Computed properties of Cd7S6Se (R3m)

The starting structure is that of CdS (F-43m), with 1/7 of the S replaced by Se in one ordered arrangement.

How was it computed?
PBE: plane-wave DFT (VASP), gave the structure
PET-OMAD-S: machine-learned potential, relaxed for itself
rSCAN: meta-GGA DFT (VASP), at the PBE geometry

Computing times, on virtual CPUs of a shared server
Method | k-points | One run
PBE (VASP) | 7×7×7 | 2.8 min on 6 CPUs
rSCAN (VASP) | 7×7×7 | 16 min on 12 CPUs
PET-OMAD-S | n/a | under 1 s on 1 CPU
One run is the wall time to compute the 14-atom cell from scratch, at fixed geometry with those k-points, plus any analysis of its bands, orbitals and charges, which differs between methods.

The formation energy's elemental references include the S8 molecule.

Where are the atoms?
data_Cd7S6Se
_symmetry_space_group_name_H-M 'R3m'
_symmetry_Int_Tables_number 160
_cell_length_a 4.221
_cell_length_b 4.221
_cell_length_c 72.427
_cell_angle_alpha 90
_cell_angle_beta 90
_cell_angle_gamma 120
loop_
_atom_site_label
_atom_site_fract_x
_atom_site_fract_y
_atom_site_fract_z
S1 0 0 0.0366
S2 0 0 0.7503
S3 0 0 0.4641
S4 0 0 0.1778
S5 0 0 0.8915
S6 0 0 0.3229
Se1 0 0 0.6067
Cd1 0 0 0.0011
Cd2 0 0 0.7149
Cd3 0 0 0.4286
Cd4 0 0 0.1423
Cd5 0 0 0.856
Cd6 0 0 0.5697
Cd7 0 0 0.2875

What does the calculation predict?
Property | PBE | PET-OMAD-S | rSCAN
Band gap (eV) | 0.67 | n/a | 1.07
Formation energy (eV/atom) | −0.629 | −0.620 | n/a
Volume per atom (Å³) | 26.60 | 25.20 | n/a
Bulk modulus (GPa) | n/a | 59 | n/a
Harmonic-mean electron mass (m_e) | 0.104 | n/a | 0.135
Harmonic-mean hole mass (m_e) | 0.37 | n/a | 0.45

In PBE the gap is direct; the valence edge is mainly Se p; the conduction edge is mainly Cd s and S s.

What is known of its stability?
At 0 K, PET-OMAD-S finds no imaginary vibration in a supercell of 56 atoms.